Relaxed structures: InGaAlAs3

In InGaAlAs3, one As atom in 12 (next to 1 Al and 3 Ga) was replaced by Se or Sn. All runs used one cell of 24 atoms, in which the atoms and the lattice relaxed.

InGaAlAs3 (P3m1), relaxed in r2SCAN (VASP):
{"group": "P3m1", "cell": {"a": 4.114, "c": 10.082}, "sites": [["Al", "1c", "2/3", "1/3", 0.4223], ["As", "1a", 0, 0, 0.347], ["As", "1b", "1/3", "2/3", 0.986], ["As", "1c", "2/3", "1/3", 0.6661], ["Ga", "1b", "1/3", "2/3", 0.7437], ["In", "1a", 0, 0, 0.0849]]}

InGaAlAs3 (P3m1), relaxed in SOGGA (VASP):
{"group": "P3m1", "cell": {"a": 4.098, "c": 10.033}, "sites": [["Al", "1c", "2/3", "1/3", 0.422], ["As", "1a", 0, 0, 0.3465], ["As", "1b", "1/3", "2/3", 0.986], ["As", "1c", "2/3", "1/3", 0.6669], ["Ga", "1b", "1/3", "2/3", 0.7436], ["In", "1a", 0, 0, 0.085]]}

InGaAlAs3 (P3m1), relaxed in LDA (GPAW):
{"group": "P3m1", "cell": {"a": 4.076, "c": 9.97}, "sites": [["Al", "1b", "1/3", "2/3", 0.5786], ["As", "1a", 0, 0, 0.0126], ["As", "1b", "1/3", "2/3", 0.3338], ["As", "1c", "2/3", "1/3", 0.6539], ["Ga", "1a", 0, 0, 0.256], ["In", "1c", "2/3", "1/3", 0.915]]}

InGaAlAs3 (P3m1), relaxed in revTPSS (VASP):
{"group": "P3m1", "cell": {"a": 4.118, "c": 10.099}, "sites": [["Al", "1c", "2/3", "1/3", 0.5777], ["As", "1a", 0, 0, 0.0146], ["As", "1b", "1/3", "2/3", 0.6527], ["As", "1c", "2/3", "1/3", 0.3338], ["Ga", "1a", 0, 0, 0.2565], ["In", "1b", "1/3", "2/3", 0.9147]]}

Se substituting for As (next to 1 Al and 3 Ga) in InGaAlAs3 (P3m1), 1 in 12, relaxed in r2SCAN (VASP):
{"group": "P3m1", "cell": {"a": 8.277, "c": 10.11}, "sites": [["Al", "1a", 0, 0, 0.4192], ["Al", "3d", 0.5002, 0.0004, 0.4217], ["As", "1b", "1/3", "2/3", 0.9882], ["As", "1c", "2/3", "1/3", 0.3473], ["As", "3d", 0.0031, 0.5015, 0.6647], ["As", "3d", 0.1666, 0.3332, 0.3482], ["As", "3d", 0.3325, 0.1662, 0.9856], ["Ga", "1b", "1/3", "2/3", 0.7462], ["Ga", "3d", 0.3499, 0.1749, 0.7448], ["In", "1c", "2/3", "1/3", 0.0838], ["In", "3d", 0.1664, 0.3328, 0.0852], ["Se", "1a", 0, 0, 0.6648]]}

Se substituting for As (next to 1 Al and 3 Ga) in InGaAlAs3 (P3m1), 1 in 12, relaxed in PBEsol (VASP):
{"group": "P3m1", "cell": {"a": 8.268, "c": 10.09}, "sites": [["Al", "1a", 0, 0, 0.4191], ["Al", "3d", 0.5003, 0.0006, 0.4211], ["As", "1b", "1/3", "2/3", 0.9889], ["As", "1c", "2/3", "1/3", 0.346], ["As", "3d", 0.0034, 0.5017, 0.6649], ["As", "3d", 0.1666, 0.3332, 0.348], ["As", "3d", 0.3321, 0.1661, 0.9859], ["Ga", "1b", "1/3", "2/3", 0.7466], ["Ga", "3d", 0.3491, 0.1745, 0.7447], ["In", "1c", "2/3", "1/3", 0.083], ["In", "3d", 0.1664, 0.3327, 0.0856], ["Se", "1a", 0, 0, 0.666]]}

Se substituting for As (next to 1 Al and 3 Ga) in InGaAlAs3 (P3m1), 1 in 12, relaxed in SOGGA (VASP):
{"group": "P3m1", "cell": {"a": 8.239, "c": 10.053}, "sites": [["Al", "1a", 0, 0, 0.4193], ["Al", "3d", 0.5003, 0.0006, 0.4211], ["As", "1b", "1/3", "2/3", 0.9886], ["As", "1c", "2/3", "1/3", 0.3459], ["As", "3d", 0.0035, 0.5018, 0.6652], ["As", "3d", 0.1666, 0.3332, 0.348], ["As", "3d", 0.332, 0.166, 0.9856], ["Ga", "1b", "1/3", "2/3", 0.7462], ["Ga", "3d", 0.3491, 0.1745, 0.7445], ["In", "1c", "2/3", "1/3", 0.0828], ["In", "3d", 0.1664, 0.3327, 0.0857], ["Se", "1a", 0, 0, 0.6665]]}

Se substituting for As (next to 1 Al and 3 Ga) in InGaAlAs3 (P3m1), 1 in 12, relaxed in LDA (GPAW):
{"group": "P3m1", "cell": {"a": 8.196, "c": 9.994}, "sites": [["Al", "1a", 0, 0, 0.4183], ["Al", "3d", 0.5003, 0.0006, 0.4206], ["As", "1b", "1/3", "2/3", 0.99], ["As", "1c", "2/3", "1/3", 0.3454], ["As", "3d", 0.0034, 0.5017, 0.6646], ["As", "3d", 0.1666, 0.3333, 0.3475], ["As", "3d", 0.332, 0.166, 0.9871], ["Ga", "1b", "1/3", "2/3", 0.7466], ["Ga", "3d", 0.3481, 0.1741, 0.7449], ["In", "1c", "2/3", "1/3", 0.0829], ["In", "3d", 0.1664, 0.3328, 0.0857], ["Se", "1a", 0, 0, 0.6659]]}

Se substituting for As (next to 1 Al and 3 Ga) in InGaAlAs3 (P3m1), 1 in 12, relaxed in revTPSS (VASP):
{"group": "P3m1", "cell": {"a": 8.283, "c": 10.128}, "sites": [["Al", "1a", 0, 0, 0.4192], ["Al", "3d", 0.5003, 0.0006, 0.4215], ["As", "1b", "1/3", "2/3", 0.9878], ["As", "1c", "2/3", "1/3", 0.3469], ["As", "3d", 0.0034, 0.5017, 0.6645], ["As", "3d", 0.1666, 0.3332, 0.3487], ["As", "3d", 0.3321, 0.166, 0.985], ["Ga", "1b", "1/3", "2/3", 0.7461], ["Ga", "3d", 0.3505, 0.1752, 0.7449], ["In", "1c", "2/3", "1/3", 0.0833], ["In", "3d", 0.1664, 0.3328, 0.086], ["Se", "1a", 0, 0, 0.665]]}

Sn substituting for As (next to 1 Al and 3 Ga) in InGaAlAs3 (P3m1), 1 in 12, relaxed in r2SCAN (VASP):
{"group": "P3m1", "cell": {"a": 8.258, "c": 10.228}, "sites": [["Al", "1a", 0, 0, 0.4075], ["Al", "3d", 0.0013, 0.5007, 0.4231], ["As", "1b", "1/3", "2/3", 0.9796], ["As", "1c", "2/3", "1/3", 0.3541], ["As", "3d", 0.1686, 0.3371, 0.341], ["As", "3d", 0.3394, 0.1697, 0.9892], ["As", "3d", 0.5004, 0.0008, 0.6661], ["Ga", "1b", "1/3", "2/3", 0.7417], ["Ga", "3d", 0.3434, 0.1717, 0.7507], ["In", "1c", "2/3", "1/3", 0.0978], ["In", "3d", 0.1683, 0.3367, 0.0823], ["Sn", "1a", 0, 0, 0.6623]]}

Sn substituting for As (next to 1 Al and 3 Ga) in InGaAlAs3 (P3m1), 1 in 12, relaxed in PBEsol (VASP):
{"group": "P3m1", "cell": {"a": 8.244, "c": 10.209}, "sites": [["Al", "1a", 0, 0, 0.4077], ["Al", "3d", 0.0018, 0.5009, 0.4231], ["As", "1b", "1/3", "2/3", 0.9799], ["As", "1c", "2/3", "1/3", 0.3547], ["As", "3d", 0.1685, 0.3369, 0.3405], ["As", "3d", 0.34, 0.17, 0.9889], ["As", "3d", 0.5003, 0.0007, 0.6665], ["Ga", "1b", "1/3", "2/3", 0.7419], ["Ga", "3d", 0.3432, 0.1716, 0.7501], ["In", "1c", "2/3", "1/3", 0.0989], ["In", "3d", 0.1681, 0.3363, 0.0823], ["Sn", "1a", 0, 0, 0.6626]]}

Sn substituting for As (next to 1 Al and 3 Ga) in InGaAlAs3 (P3m1), 1 in 12, relaxed in SOGGA (VASP):
{"group": "P3m1", "cell": {"a": 8.216, "c": 10.175}, "sites": [["Al", "1a", 0, 0, 0.4077], ["Al", "3d", 0.002, 0.501, 0.4232], ["As", "1b", "1/3", "2/3", 0.9796], ["As", "1c", "2/3", "1/3", 0.3552], ["As", "3d", 0.1685, 0.337, 0.3402], ["As", "3d", 0.3403, 0.1702, 0.9888], ["As", "3d", 0.5003, 0.0006, 0.6667], ["Ga", "1b", "1/3", "2/3", 0.7417], ["Ga", "3d", 0.3436, 0.1718, 0.75], ["In", "1c", "2/3", "1/3", 0.0997], ["In", "3d", 0.1681, 0.3362, 0.0821], ["Sn", "1a", 0, 0, 0.6632]]}

Sn substituting for As (next to 1 Al and 3 Ga) in InGaAlAs3 (P3m1), 1 in 12, relaxed in LDA (GPAW):
{"group": "P3m1", "cell": {"a": 8.17, "c": 10.112}, "sites": [["Al", "1a", 0, 0, 0.4078], ["Al", "3d", 0.0018, 0.5009, 0.4226], ["As", "1b", "1/3", "2/3", 0.981], ["As", "1c", "2/3", "1/3", 0.3539], ["As", "3d", 0.1684, 0.3368, 0.3401], ["As", "3d", 0.3397, 0.1699, 0.99], ["As", "3d", 0.5004, 0.0008, 0.6661], ["Ga", "1b", "1/3", "2/3", 0.7419], ["Ga", "3d", 0.3419, 0.171, 0.7501], ["In", "1c", "2/3", "1/3", 0.0986], ["In", "3d", 0.1681, 0.3362, 0.0825], ["Sn", "1a", 0, 0, 0.6627]]}

Sn substituting for As (next to 1 Al and 3 Ga) in InGaAlAs3 (P3m1), 1 in 12, relaxed in revTPSS (VASP):
{"group": "P3m1", "cell": {"a": 8.26, "c": 10.243}, "sites": [["Al", "1a", 0, 0, 0.4078], ["Al", "3d", 0.0019, 0.5009, 0.4234], ["As", "1b", "1/3", "2/3", 0.9787], ["As", "1c", "2/3", "1/3", 0.3559], ["As", "3d", 0.1685, 0.3371, 0.3412], ["As", "3d", 0.3404, 0.1702, 0.9883], ["As", "3d", 0.5003, 0.0006, 0.6661], ["Ga", "1b", "1/3", "2/3", 0.7411], ["Ga", "3d", 0.3433, 0.1717, 0.7497], ["In", "1c", "2/3", "1/3", 0.1], ["In", "3d", 0.1682, 0.3365, 0.0825], ["Sn", "1a", 0, 0, 0.6625]]}
